Relaxed structures: AlRu

In AlRu, every Al atom was replaced by Si or Nb. Each began in the structure of AlRu, and the atoms and the lattice relaxed within its symmetry.

SiRu (Pm-3m), held on the lattice of AlRu, relaxed in PBEsol (GPAW):
{"group": "Pm-3m", "cell": {"a": 2.98}, "sites": [["Ru", "1a", 0, 0, 0], ["Si", "1b", 0.5, 0.5, 0.5]]}
